Relaxed structures: HfTiS4

In HfTiS4, every S atom was replaced by O, Se or Te. Each began in the structure of HfTiS4, and the atoms and the lattice relaxed within its symmetry.

HfTiSe4 (P-4m2), held on the lattice of HfTiS4, relaxed in PBE (VASP):
{"group": "P-4m2", "cell": {"a": 4.303, "c": 6.293}, "sites": [["Hf", "1c", 0.5, 0.5, 0.5], ["Se", "2g", 0, 0.5, 0.2024], ["Se", "2g", 0, 0.5, 0.7213], ["Ti", "1a", 0, 0, 0]]}
